Relaxed structures from a DFT study of In on Ga's site in Ga2O3 (R-3c)

They can include metastable forms and reference structures, such as a clean host or a free molecule. Learned potentials proposed many of the starting structures, and made any amorphous part.

A periodic cell (Ga31InO48, charge +1, net moment 1 μB), relaxed in HSE06:
80
Lattice="-4.9855 -8.6352 0 -9.971 0 0 -4.9855 -2.8784 -8.9624" pbc="T T T"
Ga -14.988 -8.706 -8.735
Ga -9.966 -8.594 -8.698
Ga -12.415 -4.353 -8.695
Ga -7.531 -4.336 -8.69
O -14.004 -10.071 -7.853
O -8.906 -9.959 -7.892
O -9.196 -7.043 -7.852
O -6.459 -5.752 -7.866
O -14.133 -4.675 -7.881
O -6.861 -2.747 -7.889
O -11.674 -8.773 -7.829
O -16.657 -8.746 -7.841
O -11.456 -5.772 -7.847
O -9.235 -4.442 -7.848
O -11.723 -2.763 -7.847
O -14.133 -7.246 -7.654
In -4.972 -2.896 -7.109
Ga -12.311 -7.202 -6.954
Ga -7.458 -7.188 -7.043
Ga -9.983 -2.875 -7.024
Ga -12.494 -10.073 -6.433
Ga -17.413 -10.041 -6.425
Ga -9.927 -5.73 -6.426
Ga -14.94 -5.767 -6.342
O -15.697 -10.201 -5.602
O -10.776 -10.174 -5.557
O -13.241 -8.487 -5.626
O -8.225 -8.493 -5.607
O -15.924 -7.201 -5.607
O -10.917 -7.171 -5.58
O -13.188 -5.881 -5.576
O -8.205 -5.877 -5.612
O -10.716 -4.185 -5.598
O -8.46 -2.876 -5.6
O -13.392 -2.845 -5.563
O -5.74 -4.23 -5.545
Ga -14.966 -8.637 -4.775
Ga -9.959 -8.631 -4.78
Ga -12.442 -4.296 -4.767
Ga -7.484 -4.311 -4.765
Ga -7.48 -7.187 -4.195
Ga -9.964 -2.871 -4.193
Ga -4.989 -2.869 -4.174
Ga -12.462 -7.164 -4.144
O -11.506 -8.617 -3.351
O -6.496 -8.621 -3.376
O -14.201 -7.311 -3.364
O -9.216 -7.319 -3.376
O -8.989 -4.315 -3.367
O -3.994 -4.299 -3.362
O -6.725 -3.009 -3.352
O -9.214 -1.3 -3.365
O -4.243 -1.297 -3.366
O -11.689 -5.603 -3.347
O -6.726 -5.633 -3.346
O -11.684 -2.99 -3.333
Ga -9.951 -5.757 -2.575
Ga -7.484 -1.442 -2.555
Ga -2.507 -1.414 -2.563
Ga -4.979 -5.734 -2.549
Ga -14.958 -8.598 -1.973
Ga -9.991 -8.638 -1.96
Ga -12.453 -4.308 -1.947
Ga -7.477 -4.33 -1.95
O -8.265 -8.766 -1.156
O -13.435 -5.742 -1.155
O -13.246 -8.788 -1.102
O -10.754 -7.074 -1.142
O -5.742 -7.064 -1.111
O -8.469 -5.762 -1.117
O -10.704 -4.434 -1.087
O -5.739 -4.445 -1.125
O -8.256 -2.797 -1.117
O -3.245 -2.743 -1.124
O -5.979 -1.456 -1.133
O -10.974 -1.375 -1.133
Ga -10.034 -2.801 -0.412
Ga -12.483 -7.199 -0.318
Ga -7.489 -7.21 -0.319
Ga -4.979 -2.885 -0.308

A periodic cell (Ga31InO48, charge +2), relaxed in DD-RSH-CAM:
80
Lattice="-4.9855 -8.6352 0 -9.971 0 0 -4.9855 -2.8784 -8.9624" pbc="T T T"
Ga -14.94 -8.597 -8.666
Ga -9.981 -8.573 -8.705
Ga -7.52 -4.344 -8.735
Ga -12.274 -4.25 -8.694
O -8.887 -9.939 -7.903
O -16.656 -8.655 -7.88
O -9.184 -7.035 -7.868
O -9.216 -4.452 -7.866
O -6.983 -2.724 -7.913
O -11.578 -2.644 -7.939
O -14.013 -10.01 -7.834
O -11.697 -8.758 -7.815
O -14.197 -6.943 -7.817
O -11.449 -5.751 -7.846
O -6.397 -5.66 -7.816
O -13.616 -4.091 -7.17
In -5.171 -2.716 -7.14
Ga -12.443 -7.174 -7.007
Ga -7.466 -7.136 -7.017
Ga -9.928 -2.883 -7.024
Ga -17.322 -9.966 -6.601
Ga -12.581 -10.018 -6.405
Ga -9.963 -5.776 -6.443
Ga -14.969 -5.817 -6.273
O -13.229 -3.252 -6.03
O -15.728 -10.216 -5.609
O -8.225 -8.561 -5.627
O -13.272 -8.504 -5.574
O -15.964 -7.23 -5.566
O -10.949 -7.216 -5.608
O -8.229 -5.914 -5.614
O -10.694 -4.23 -5.598
O -8.481 -2.883 -5.59
O -10.808 -10.207 -5.525
O -13.221 -5.974 -5.532
O -5.767 -4.207 -5.528
Ga -9.96 -8.645 -4.798
Ga -7.539 -4.356 -4.751
Ga -14.988 -8.673 -4.732
Ga -12.378 -4.46 -4.728
Ga -12.49 -7.259 -4.17
Ga -7.486 -7.224 -4.178
Ga -9.986 -2.897 -4.202
Ga -5.15 -2.935 -4.079
O -4.249 -1.39 -3.462
O -9.223 -7.358 -3.385
O -11.721 -5.666 -3.356
O -4.023 -4.315 -3.413
O -11.739 -3.022 -3.402
O -11.505 -8.66 -3.332
O -6.517 -8.666 -3.345
O -14.228 -7.355 -3.321
O -6.747 -5.648 -3.342
O -9.017 -4.335 -3.343
O -6.824 -3.024 -3.293
O -9.252 -1.333 -3.335
Ga -9.98 -5.789 -2.551
Ga -2.554 -1.449 -2.597
Ga -5.004 -5.768 -2.546
Ga -7.536 -1.425 -2.508
Ga -10 -8.626 -1.973
Ga -12.486 -4.321 -1.98
Ga -14.981 -8.634 -1.935
Ga -7.501 -4.308 -1.916
O -8.267 -8.783 -1.2
O -10.726 -7.047 -1.17
O -13.464 -5.733 -1.176
O -13.232 -8.776 -1.06
O -5.76 -7.08 -1.076
O -8.481 -5.731 -1.098
O -10.758 -4.471 -1.149
O -5.745 -4.438 -1.131
O -3.23 -2.749 -1.148
O -5.947 -1.458 -1.146
O -8.259 -2.71 -1.017
O -10.899 -1.423 -1.023
Ga -12.455 -7.15 -0.39
Ga -10.028 -2.97 -0.378
Ga -7.528 -7.195 -0.327
Ga -4.962 -2.888 -0.297

A periodic cell (Ga31InO48, charge +1, net moment 1 μB), relaxed in DD-RSH-CAM:
80
Lattice="-4.9855 -8.6352 0 -9.971 0 0 -4.9855 -2.8784 -8.9624" pbc="T T T"
Ga -15.003 -8.726 -8.763
Ga -9.966 -8.595 -8.7
Ga -12.419 -4.357 -8.692
Ga -7.54 -4.333 -8.694
O -14.009 -10.064 -7.853
O -8.906 -9.961 -7.895
O -9.196 -7.042 -7.853
O -6.463 -5.748 -7.872
O -14.145 -4.674 -7.885
O -6.866 -2.745 -7.892
O -11.673 -8.775 -7.823
O -16.655 -8.746 -7.843
O -11.464 -5.779 -7.842
O -9.241 -4.443 -7.845
O -11.727 -2.764 -7.846
O -14.123 -7.236 -7.666
In -4.977 -2.885 -7.1
Ga -7.455 -7.187 -7.042
Ga -9.981 -2.871 -7.018
Ga -12.299 -7.217 -6.927
Ga -12.493 -10.068 -6.426
Ga -17.411 -10.042 -6.429
Ga -9.922 -5.728 -6.428
Ga -14.937 -5.757 -6.348
O -15.695 -10.201 -5.604
O -10.769 -10.174 -5.555
O -13.221 -8.488 -5.608
O -8.218 -8.492 -5.608
O -15.911 -7.201 -5.618
O -10.904 -7.171 -5.576
O -13.188 -5.88 -5.573
O -8.2 -5.877 -5.611
O -10.714 -4.184 -5.596
O -8.457 -2.876 -5.602
O -13.389 -2.849 -5.565
O -5.738 -4.224 -5.545
Ga -14.953 -8.638 -4.775
Ga -9.951 -8.631 -4.773
Ga -12.441 -4.298 -4.759
Ga -7.482 -4.308 -4.759
Ga -7.474 -7.186 -4.204
Ga -9.965 -2.87 -4.198
Ga -4.987 -2.866 -4.176
Ga -12.464 -7.173 -4.145
O -6.492 -8.62 -3.383
O -14.2 -7.31 -3.359
O -9.21 -7.32 -3.379
O -8.989 -4.315 -3.369
O -3.995 -4.298 -3.361
O -6.725 -3.008 -3.353
O -9.215 -1.301 -3.364
O -4.24 -1.295 -3.366
O -11.497 -8.618 -3.342
O -11.69 -5.608 -3.347
O -6.725 -5.63 -3.346
O -11.686 -2.992 -3.334
Ga -9.95 -5.759 -2.587
Ga -2.504 -1.411 -2.558
Ga -4.979 -5.732 -2.543
Ga -7.486 -1.444 -2.547
Ga -14.961 -8.593 -1.982
Ga -9.993 -8.645 -1.965
Ga -12.455 -4.307 -1.952
Ga -7.479 -4.333 -1.955
O -8.27 -8.764 -1.156
O -13.437 -5.74 -1.155
O -13.251 -8.792 -1.103
O -10.763 -7.08 -1.145
O -5.745 -7.061 -1.111
O -8.475 -5.765 -1.118
O -10.706 -4.435 -1.088
O -5.743 -4.447 -1.122
O -8.26 -2.798 -1.117
O -3.247 -2.741 -1.122
O -5.982 -1.46 -1.128
O -10.982 -1.369 -1.142
Ga -10.046 -2.79 -0.421
Ga -12.494 -7.203 -0.317
Ga -7.492 -7.212 -0.312
Ga -4.983 -2.886 -0.302

A periodic cell (Ga31InO48), relaxed in DD-RSH-CAM:
80
Lattice="-4.9855 -8.6352 0 -9.971 0 0 -4.9855 -2.8784 -8.9624" pbc="T T T"
Ga -14.958 -8.634 -8.663
Ga -9.979 -8.591 -8.692
Ga -12.424 -4.331 -8.693
Ga -7.511 -4.342 -8.692
O -8.908 -9.945 -7.883
O -14.129 -4.582 -7.882
O -6.877 -2.736 -7.882
O -14.007 -10.063 -7.833
O -11.703 -8.77 -7.837
O -16.671 -8.741 -7.833
O -14.196 -7.093 -7.833
O -9.209 -7.043 -7.848
O -11.472 -5.772 -7.849
O -6.494 -5.748 -7.839
O -9.234 -4.448 -7.849
O -11.72 -2.744 -7.837
In -4.989 -2.879 -7.094
Ga -12.458 -7.199 -7.018
Ga -7.478 -7.186 -7.017
Ga -9.979 -2.881 -7.018
Ga -12.509 -10.059 -6.418
Ga -17.416 -10.042 -6.418
Ga -14.949 -5.801 -6.418
Ga -9.973 -5.754 -6.429
O -15.701 -10.205 -5.591
O -13.23 -8.496 -5.59
O -8.238 -8.496 -5.593
O -15.945 -7.207 -5.59
O -10.955 -7.192 -5.602
O -13.212 -5.893 -5.593
O -8.237 -5.891 -5.602
O -10.728 -4.188 -5.602
O -8.47 -2.883 -5.592
O -10.781 -10.177 -5.549
O -5.742 -4.249 -5.55
O -13.397 -2.844 -5.549
Ga -14.959 -8.635 -4.765
Ga -9.979 -8.625 -4.77
Ga -12.456 -4.316 -4.771
Ga -7.485 -4.326 -4.771
Ga -12.465 -7.189 -4.183
Ga -7.483 -7.197 -4.183
Ga -9.968 -2.879 -4.183
Ga -4.987 -2.876 -4.178
O -6.496 -8.635 -3.357
O -14.202 -7.325 -3.357
O -9.222 -7.319 -3.365
O -11.704 -5.618 -3.365
O -8.99 -4.324 -3.366
O -3.996 -4.31 -3.361
O -6.722 -3.016 -3.36
O -9.218 -1.303 -3.356
O -4.242 -1.301 -3.36
O -11.495 -8.625 -3.342
O -6.727 -5.637 -3.341
O -11.695 -3 -3.342
Ga -9.972 -5.755 -2.535
Ga -4.976 -5.754 -2.545
Ga -7.483 -1.448 -2.544
Ga -2.501 -1.43 -2.544
Ga -9.984 -8.63 -1.955
Ga -12.457 -4.308 -1.954
Ga -7.478 -4.328 -1.954
Ga -14.959 -8.634 -1.945
O -13.228 -8.767 -1.101
O -8.253 -8.77 -1.15
O -10.732 -7.063 -1.122
O -5.741 -7.073 -1.101
O -8.464 -5.76 -1.121
O -13.441 -5.738 -1.149
O -10.723 -4.449 -1.122
O -5.737 -4.449 -1.125
O -8.226 -2.763 -1.15
O -3.255 -2.744 -1.123
O -10.95 -1.431 -1.102
O -5.971 -1.443 -1.125
Ga -12.462 -7.174 -0.307
Ga -7.5 -7.203 -0.306
Ga -9.957 -2.891 -0.306
Ga -4.989 -2.878 -0.295

A periodic cell (Ga31InO48, charge +1, net moment 1 μB), relaxed in DD-RSH-CAM:
80
Lattice="-4.9855 -8.6352 0 -9.971 0 0 -4.9855 -2.8784 -8.9624" pbc="T T T"
Ga -14.947 -8.614 -8.669
Ga -9.987 -8.584 -8.697
Ga -12.429 -4.327 -8.683
Ga -7.534 -4.349 -8.713
O -8.902 -9.944 -7.881
O -16.67 -8.69 -7.864
O -9.211 -7.039 -7.854
O -9.243 -4.447 -7.852
O -6.924 -2.738 -7.908
O -14.022 -10.054 -7.836
O -11.705 -8.772 -7.833
O -14.193 -7.072 -7.824
O -11.476 -5.768 -7.847
O -6.486 -5.714 -7.83
O -14.12 -4.533 -7.83
O -11.72 -2.735 -7.824
In -5.055 -2.842 -7.14
Ga -12.453 -7.198 -7.015
Ga -7.481 -7.137 -7.02
Ga -9.972 -2.887 -7.014
Ga -17.325 -9.925 -6.517
Ga -12.533 -10.048 -6.424
Ga -14.933 -5.786 -6.402
Ga -9.979 -5.765 -6.437
O -15.686 -10.184 -5.602
O -10.777 -10.208 -5.562
O -13.23 -8.494 -5.584
O -8.226 -8.495 -5.615
O -15.939 -7.192 -5.591
O -10.95 -7.207 -5.597
O -13.2 -5.887 -5.578
O -8.242 -5.891 -5.607
O -10.72 -4.205 -5.592
O -8.469 -2.885 -5.594
O -13.231 -2.839 -5.594
O -5.73 -4.211 -5.536
Ga -9.963 -8.651 -4.788
Ga -14.958 -8.624 -4.754
Ga -7.512 -4.342 -4.768
Ga -12.38 -4.415 -4.679
Ga -12.46 -7.233 -4.182
Ga -7.482 -7.203 -4.186
Ga -9.961 -2.873 -4.188
Ga -5.105 -2.925 -4.107
O -4.202 -1.389 -3.469
O -6.502 -8.64 -3.362
O -14.198 -7.329 -3.351
O -9.224 -7.348 -3.367
O -9.004 -4.333 -3.365
O -3.999 -4.31 -3.383
O -11.695 -3.021 -3.353
O -9.225 -1.306 -3.352
O -11.478 -8.66 -3.342
O -11.706 -5.662 -3.333
O -6.731 -5.637 -3.348
O -6.785 -3.02 -3.332
Ga -2.504 -1.442 -2.556
Ga -9.964 -5.767 -2.529
Ga -4.983 -5.762 -2.545
Ga -7.511 -1.44 -2.517
Ga -14.974 -8.636 -1.951
Ga -10.005 -8.616 -1.952
Ga -12.454 -4.307 -1.919
Ga -7.494 -4.328 -1.942
O -8.273 -8.782 -1.186
O -13.453 -5.735 -1.154
O -13.238 -8.767 -1.1
O -10.743 -7.06 -1.119
O -5.749 -7.079 -1.098
O -8.471 -5.765 -1.123
O -10.72 -4.439 -1.117
O -5.745 -4.445 -1.133
O -8.236 -2.757 -1.121
O -3.264 -2.749 -1.13
O -10.958 -1.433 -1.101
O -5.969 -1.442 -1.132
Ga -12.478 -7.173 -0.339
Ga -7.515 -7.212 -0.319
Ga -9.962 -2.88 -0.288
Ga -4.999 -2.878 -0.292
